Relaxed structures: Co4Zn

Films of Co4Zn with (110) faces were cut to different thicknesses. Each has the bulk's composition, and bare surfaces. Indices refer to the conventional cell of the ordered crystal (I4/m). On the cubic axes of the simpler crystal in which Co and Zn aren't told apart, (110) is of the type {210}. The in-plane lattice was held at the bulk's, and all atoms relaxed.

Co4Zn (I4/m), spin-polarized, relaxed in PBEsol:
{"group": "I4/m", "cell": {"a": 5.542, "c": 3.524}, "sites": [["Co", "8h", 0.0922, 0.6977, 0.5], ["Zn", "2a", 0, 0, 0]]}

The (110) surface of Co4Zn (I4/m), 3.9 Å film, spin-polarized, relaxed in r2SCAN:
5
Lattice="3.5596 0 0 -1.7798 3.9755 0 0 0 16.0931" pbc="T T F"
Co 0 0.983 6.681
Co 1.78 2.419 7.188
Zn 1.78 0 8.047
Co 0 1.557 8.905
Co 1.78 2.993 9.412

The (110) surface of Co4Zn (I4/m), 3.9 Å film, spin-polarized, relaxed in PBEsol:
5
Lattice="3.5235 0 0 -1.7618 3.9187 0 0 0 16.0931" pbc="T T F"
Co 0 0.935 6.633
Co 1.762 2.351 7.225
Zn 1.762 0 8.047
Co 0 1.568 8.868
Co 1.762 2.984 9.46

The (110) surface of Co4Zn (I4/m), 7.8 Å film, spin-polarized, relaxed in r2SCAN:
10
Lattice="3.5596 0 0 -1.7798 3.9755 0 0 0 20.0129" pbc="T T F"
Co 0 0.979 6.591
Co 1.78 2.39 7.244
Zn 0 3.952 7.948
Co 0 1.592 8.844
Co 1.78 3.164 9.595
Co 1.78 0.812 10.418
Co 0 2.383 11.169
Zn 0 0.023 12.065
Co 1.78 1.586 12.769
Co 0 2.997 13.422

The (110) surface of Co4Zn (I4/m), 7.8 Å film, spin-polarized, relaxed in PBEsol:
10
Lattice="3.5235 0 0 -1.7618 3.9187 0 0 0 20.0129" pbc="T T F"
Co 0 0.933 6.626
Co 1.762 2.33 7.25
Zn 0 3.864 7.987
Co 0 1.529 8.866
Co 1.762 3.106 9.609
Co 1.762 0.812 10.404
Co 0 2.39 11.147
Zn 0 0.054 12.026
Co 1.762 1.588 12.763
Co 0 2.986 13.387

The (110) surface of Co4Zn (I4/m), 11.8 Å film, spin-polarized, relaxed in r2SCAN:
15
Lattice="3.5596 0 0 -1.7798 3.9755 0 0 0 23.9328" pbc="T T F"
Co 0 0.959 6.567
Co 1.78 2.379 7.212
Zn 0 3.942 7.923
Co 0 1.585 8.821
Co 1.78 3.163 9.563
Co 1.78 0.829 10.385
Co 0 2.393 11.139
Zn 0 0 11.966
Co 1.78 1.582 12.794
Co 0 3.146 13.548
Co 0 0.812 14.369
Co 1.78 2.39 15.112
Zn 1.78 0.033 16.01
Co 0 1.597 16.721
Co 1.78 3.016 17.365

The (110) surface of Co4Zn (I4/m), 11.8 Å film, spin-polarized, relaxed in PBEsol:
15
Lattice="3.5235 0 0 -1.7618 3.9187 0 0 0 23.9328" pbc="T T F"
Co 0 0.945 6.63
Co 1.762 2.345 7.256
Zn 0 3.876 7.994
Co 0 1.533 8.871
Co 1.762 3.1 9.599
Co 1.762 0.817 10.418
Co 0 2.37 11.146
Zn 0 0 11.966
Co 1.762 1.549 12.787
Co 0 3.102 13.515
Co 0 0.819 14.334
Co 1.762 2.385 15.061
Zn 1.762 0.043 15.939
Co 0 1.574 16.677
Co 1.762 2.974 17.303
